Computed properties of Sr2Pt2Si3Ge3 (C2)

This crystal was modelled from SrIrGe3 (I4mm) by replacing Ir by Pt, then replacing 50% of the Ge by Si in an ordered pattern.

How was it computed?
r2SCAN: meta-GGA DFT (our DFT code), gave the structure
SevenNet-l3i5: machine-learned potential, relaxed for itself
HSEsol: hybrid DFT (our DFT code), relaxed for itself
SG4: plane-wave DFT (VASP), relaxed for itself

Computing times, on virtual CPUs of a shared AMD EPYC server
Method | k-points | One run
r2SCAN (our DFT code) | 8×8×7 | 2.6 min on 2 CPUs
SG4 (VASP) | 8×8×7 | not given
r2SCAN+SOC (our DFT code) | 8×8×7 | 2.9 min on 6 CPUs
HSE06 (our DFT code) | 8×8×7 | 2.2 min on 12 CPUs
HSEsol (our DFT code) | 8×8×7 | 3 min on 12 CPUs
SevenNet-l3i5 | n/a | under 1 s on 1 CPU
One run is the wall time to compute the 10-atom cell from scratch, at fixed geometry with those k-points, plus any analysis of its bands, orbitals and charges, which differs between methods.

HSEsol tends to make a metal's bands too wide and its moments too large, so a GGA is often nearer to measurement. HSEsol is HSE06's screened hybrid on PBEsol in place of PBE. SG4 is a GGA for solids, built on the semiclassical atom's expansion to fourth order. The density of states is a broadened average over interpolated bands, and can be 20% or more from the value at the Fermi level itself.

Where are the atoms?
The crystal is monoclinic (C2). Its primitive cell in POSCAR format:
Sr2Pt2Si3Ge3
1.0
-5.0449 -0.0237 -3.1162
5.0449 -0.0237 -3.1162
0 -6.2325 -0.0474
Ge Si Sr Pt
3 3 2 2
Direct
0.1033 0.9067 0.4936
0.5933 0.3967 0.0064
0.9927 0.5073 0.75
0.9934 0.5066 0.25
0.4933 0.0067 0.75
0.4931 0.0069 0.25
0.5004 0.5024 0.5024
0.9976 0.9996 0.9976
0.84 0.1453 0.4926
0.3547 0.66 0.0074

What does the calculation predict?
Method | Formation energy (eV/atom) | Volume per atom (Å³) | Bulk modulus (GPa) | Density of states within 0.4 eV of E_F (states/eV per atom)
r2SCAN | −0.671 | 19.59 | n/a | 0.30
SevenNet-l3i5 | −0.644 | 20.11 | 86 | n/a
HSEsol | n/a | 18.99 | n/a | 0.25
SG4 | −0.715 | 19.13 | n/a | 0.30

It has no band gap in r2SCAN. It has none in HSE06 or HSEsol either.

What is known of its stability?
At 0 K, r2SCAN finds no imaginary vibration at the zone centre. Its r2SCAN energy of mixing from SrPtGe3 and SrPtSi3 in the I4mm structure is +4 meV/atom.